Relaxed structures: Pb2ZrSnO6

In Pb2ZrSnO6, every Pb atom was replaced by Ca, Ge, Sr or Ba. Each began in the structure of Pb2ZrSnO6, and the atoms and the lattice relaxed within its symmetry.

Sr2ZrSnO6 (Amm2), unstable to distortion according to a learned potential, relaxed in PBEsol (VASP):
{"group": "Amm2", "cell": {"a": 4.117, "b": 8.176, "c": 8.176}, "sites": [["O", "2a", 0, 0, 0.4835], ["O", "2a", 0, 0, 0.9809], ["O", "2b", 0.5, 0, 0.2296], ["O", "2b", 0.5, 0, 0.7325], ["O", "4e", 0.5, 0.2486, 0.9816], ["Sn", "2b", 0.5, 0, 0.981], ["Sr", "4d", 0, 0.2486, 0.7293], ["Zr", "2b", 0.5, 0, 0.4805]]}

Ba2ZrSnO6 (Cmmm), held on the lattice of Pb2ZrSnO6, relaxed in PBEsol (VASP):
{"group": "Cmmm", "cell": {"a": 8.21, "b": 8.303, "c": 4.127}, "sites": [["Ba", "4e", 0.25, 0.25, 0], ["O", "2a", 0, 0, 0], ["O", "2b", 0, 0.5, 0], ["O", "4h", 0.2488, 0, 0.5], ["O", "4j", 0, 0.2491, 0.5], ["Sn", "2d", 0, 0, 0.5], ["Zr", "2c", 0, 0.5, 0.5]]}
